Computed properties of Ba6SnGeO2 (Fm-3m)

This crystal was modelled from Ba3SiO (Pm-3m) by replacing Si by Sn, then replacing 50% of the Sn by Ge in an ordered pattern.

We optimised the atoms and lattice with plane-wave PBEsol in GPAW, keeping the symmetry. For comparison we relaxed it with the machine-learned potential MACE-MPA-0, r2SCAN (VASP) and LDA (VASP).

Computing times, on virtual CPUs of a shared Intel Xeon server
Method | k-points | One run
PBEsol (GPAW) | 5×5×5 | 4 min on 2 CPUs
LDA (VASP) | 5×5×5 | not given
r2SCAN (VASP) | 5×5×5 | not given
HSEsol (VASP) | 3×3×3 | not given
MACE-MPA-0 | n/a | under 1 s on 1 CPU
One run is the wall time to compute the 10-atom cell from scratch, at fixed geometry with those k-points, plus any analysis of its bands, orbitals and charges, which differs between methods.

A machine-learned potential finds that this structure, once disturbed, distorts and gains at least 18 meV per atom.

Property | PBEsol | MACE-MPA-0 | r2SCAN | LDA
Formation energy (eV/atom) | −1.385 | −1.375 | n/a | −1.572
Volume per atom (Å³) | 31.11 | 32.33 | 31.88 | 29.59
Bulk modulus (GPa) | 41 | 42 | 41 | 46
Shear modulus (GPa) | 28 | 23 | 28 | 28
Debye temperature from elasticity (K) | 234 | 217 | 235 | 234

It has no band gap in PBEsol.

At 0 K, PBEsol finds it unstable, with imaginary vibration at the zone centre (down to 36i cm⁻¹).

Cubic, Fm-3m (No. 225), with a = 10.756 Å
O 8c (1/4, 1/4, 1/4)
Ge 4a (0, 0, 0)
Sn 4b (0, 0, 1/2)
Ba 24d (0, 1/4, 1/4)